Crystal record: CsFeF4 (Pbcm)

The starting structure is a calculated one from the Materials Cloud three-dimensional crystals database, as copied in the data set Massive Atomic Diversity.

Method
The geometry is from PBEsol (our DFT code, 420 eV cutoff) under symmetry constraints. Values from the hybrid HSE06 (our DFT code) follow a separate relaxation.

Computing times, on virtual CPUs of a shared AMD EPYC server
Method | k-points | One run
PBEsol (our DFT code) | 3×3×3 | 84 s on 1 CPU
r2SCAN (our DFT code) | 3×3×3 | 32 s on 2 CPUs
HSE06 (our DFT code) | 2×2×2 | 1.8 min on 2 CPUs
HSEsol (our DFT code) | 2×2×2 | 1.7 min on 2 CPUs
PBEsol+DMFT (w2dynamics) | 6×4×4 | not given
One run is the wall time to compute the 24-atom cell from scratch, at fixed geometry with those k-points, plus any analysis of its bands, orbitals and charges, which differs between methods. Semilocal runs correct the energies, forces and stresses of HSE06 (our DFT code) and HSEsol (our DFT code) for a coarse k-mesh, and a single run's time leaves them out. DMFT's k-points and times are for primitive cells, which can have fewer atoms, and one run covers its bands and all the iterations of its loop.

PBEsol often misses the gap of magnetic compounds like this one. Bulk CsFeF4 was computed with parallel spins. At its relaxed geometry under PBEsol, the lower of two antiparallel starts ends about 185 meV per magnetic atom lower, so the moment, gap and stability given are not the ground state's.

Structure
{"space_group": "Pbcm (No. 57)", "abc_angstrom": [6.451, 7.803, 7.883], "angles": [90, 90, 90], "sites": [["F", "4c", 0.0691, 0.25, 0], ["F", "4d", 0.0363, 0.5057, 0.25], ["F", "8e", 0.7159, 0.4575, 0.0223], ["Fe", "4a", 0, 0, 0], ["Cs", "4d", 0.4615, 0.2382, 0.25]]}

Fe has 6 F at 1.87 to 2.00 Å.

Properties
Formation energy (eV/atom): PBEsol gives −2.412, HSE06 gives −2.804

TASK in the program GPAW has no result, as it didn't converge within the allowed steps.

Experiment
A sample of this composition has been made, with a cell that fits I-4c2 (Fleischer et al., 1982).

Stability
At 0 K, PBEsol finds it unstable in this magnetic order. r2SCAN in our DFT code and the hybrid HSEsol in our DFT code relax the crystal into a higher symmetry, or very nearly so.